Relaxed structures: Sc2AlSi2

In Sc2AlSi2, every Sc atom was replaced by Mg, Ti or La. Each began in the structure of Sc2AlSi2, and the atoms and the lattice relaxed within its symmetry.

Sc2AlSi2 (Immm), relaxed in PBEsol (our DFT code):
{"group": "Immm", "cell": {"a": 3.913, "b": 5.491, "c": 7.989}, "sites": [["Al", "2b", 0, 0.5, 0.5], ["Sc", "4i", 0, 0, 0.2917], ["Si", "4g", 0, 0.2876, 0]]}

Sc2AlSi2 (Immm), relaxed in optB86b-vdW (VASP):
{"group": "Immm", "cell": {"a": 3.925, "b": 5.53, "c": 8.029}, "sites": [["Al", "2b", 0, 0.5, 0.5], ["Sc", "4i", 0, 0, 0.2908], ["Si", "4g", 0, 0.2883, 0]]}

Sc2AlSi2 (Immm), relaxed in GAM (VASP):
{"group": "Immm", "cell": {"a": 3.898, "b": 5.286, "c": 7.838}, "sites": [["Al", "2b", 0, 0.5, 0.5], ["Sc", "4i", 0, 0, 0.2959], ["Si", "4g", 0, 0.282, 0]]}

Sc2AlSi2 (Immm), relaxed in r2SCAN+SOC (our DFT code):
{"group": "Immm", "cell": {"a": 3.931, "b": 5.512, "c": 8.073}, "sites": [["Al", "2b", 0, 0.5, 0.5], ["Sc", "4i", 0, 0, 0.2913], ["Si", "4g", 0, 0.2879, 0]]}

Sc2AlSi2 (Immm), relaxed in HSE06 (our DFT code):
{"group": "Immm", "cell": {"a": 3.935, "b": 5.496, "c": 8.064}, "sites": [["Al", "2b", 0, 0.5, 0.5], ["Sc", "4i", 0, 0, 0.2914], ["Si", "4g", 0, 0.288, 0]]}

Mg2AlSi2 (Immm), relaxed in PBEsol (our DFT code):
{"group": "Immm", "cell": {"a": 3.966, "b": 5.542, "c": 8.143}, "sites": [["Al", "2b", 0, 0.5, 0.5], ["Mg", "4i", 0, 0, 0.287], ["Si", "4g", 0, 0.2894, 0]]}

Mg2AlSi2 (Immm), relaxed in GAM (VASP) (doubtful: it relaxed to a cell whose proportions differ from the given one's by over 8%):
{"group": "Immm", "cell": {"a": 4.073, "b": 5.329, "c": 7.422}, "sites": [["Al", "2b", 0, 0.5, 0.5], ["Mg", "4i", 0, 0, 0.2993], ["Si", "4g", 0, 0.2825, 0]]}

Mg2AlSi2 (Immm), relaxed in r2SCAN+SOC (our DFT code):
{"group": "Immm", "cell": {"a": 3.957, "b": 5.547, "c": 8.175}, "sites": [["Al", "2b", 0, 0.5, 0.5], ["Mg", "4i", 0, 0, 0.2857], ["Si", "4g", 0, 0.2904, 0]]}

Ti2AlSi2 (Immm), relaxed in PBEsol (our DFT code):
{"group": "Immm", "cell": {"a": 3.795, "b": 5.371, "c": 7.239}, "sites": [["Al", "2b", 0, 0.5, 0.5], ["Si", "4g", 0, 0.2852, 0], ["Ti", "4i", 0, 0, 0.2959]]}

Ti2AlSi2 (Immm), relaxed in GAM (VASP):
{"group": "Immm", "cell": {"a": 3.769, "b": 5.174, "c": 7.154}, "sites": [["Al", "2b", 0, 0.5, 0.5], ["Si", "4g", 0, 0.2815, 0], ["Ti", "4i", 0, 0, 0.299]]}

Ti2AlSi2 (Immm), relaxed in r2SCAN+SOC (our DFT code):
{"group": "Immm", "cell": {"a": 3.815, "b": 5.362, "c": 7.297}, "sites": [["Al", "2b", 0, 0.5, 0.5], ["Si", "4g", 0, 0.2842, 0], ["Ti", "4i", 0, 0, 0.2965]]}

La2AlSi2 (Immm), relaxed in PBEsol (our DFT code):
{"group": "Immm", "cell": {"a": 4.201, "b": 5.734, "c": 9.42}, "sites": [["Al", "2b", 0, 0.5, 0.5], ["La", "4i", 0, 0, 0.2903], ["Si", "4g", 0, 0.2888, 0]]}

La2AlSi2 (Immm), relaxed in optB86b-vdW (VASP):
{"group": "Immm", "cell": {"a": 4.234, "b": 5.799, "c": 9.452}, "sites": [["Al", "2b", 0, 0.5, 0.5], ["La", "4i", 0, 0, 0.2897], ["Si", "4g", 0, 0.2897, 0]]}

La2AlSi2 (Immm), relaxed in GAM (VASP):
{"group": "Immm", "cell": {"a": 4.216, "b": 5.335, "c": 9.394}, "sites": [["Al", "2b", 0, 0.5, 0.5], ["La", "4i", 0, 0, 0.2959], ["Si", "4g", 0, 0.2726, 0]]}

La2AlSi2 (Immm), relaxed in r2SCAN+SOC (our DFT code):
{"group": "Immm", "cell": {"a": 4.258, "b": 5.812, "c": 9.531}, "sites": [["Al", "2b", 0, 0.5, 0.5], ["La", "4i", 0, 0, 0.2902], ["Si", "4g", 0, 0.2907, 0]]}

La2AlSi2 (Immm), relaxed in HSE06 (our DFT code):
{"group": "Immm", "cell": {"a": 4.252, "b": 5.803, "c": 9.486}, "sites": [["Al", "2b", 0, 0.5, 0.5], ["La", "4i", 0, 0, 0.2907], ["Si", "4g", 0, 0.2913, 0]]}

La2AlSi2 (Immm), held on the lattice of Sc2AlSi2, relaxed in r2SCAN (our DFT code):
{"group": "Immm", "cell": {"a": 3.931, "b": 5.512, "c": 8.073}, "sites": [["Al", "2b", 0, 0.5, 0.5], ["La", "4i", 0, 0, 0.3114], ["Si", "4g", 0, 0.2437, 0]]}

La2AlSi2 (Immm), held on the lattice of Sc2AlSi2, relaxed in PBEsol (our DFT code):
{"group": "Immm", "cell": {"a": 3.913, "b": 5.491, "c": 7.989}, "sites": [["Al", "2b", 0, 0.5, 0.5], ["La", "4i", 0, 0, 0.3044], ["Si", "4g", 0, 0.2591, 0]]}

La2AlSi2 (Immm), held on the lattice of Sc2AlSi2, relaxed in GAM (VASP):
{"group": "Immm", "cell": {"a": 3.898, "b": 5.286, "c": 7.838}, "sites": [["Al", "2b", 0, 0.5, 0.5], ["La", "4i", 0, 0, 0.3016], ["Si", "4g", 0, 0.266, 0]]}

La2AlSi2 (Immm), held on the lattice of Sc2AlSi2, relaxed in r2SCAN+SOC (our DFT code):
{"group": "Immm", "cell": {"a": 3.93, "b": 5.513, "c": 8.073}, "sites": [["Al", "2b", 0, 0.5, 0.5], ["La", "4i", 0, 0, 0.3111], ["Si", "4g", 0, 0.2442, 0]]}
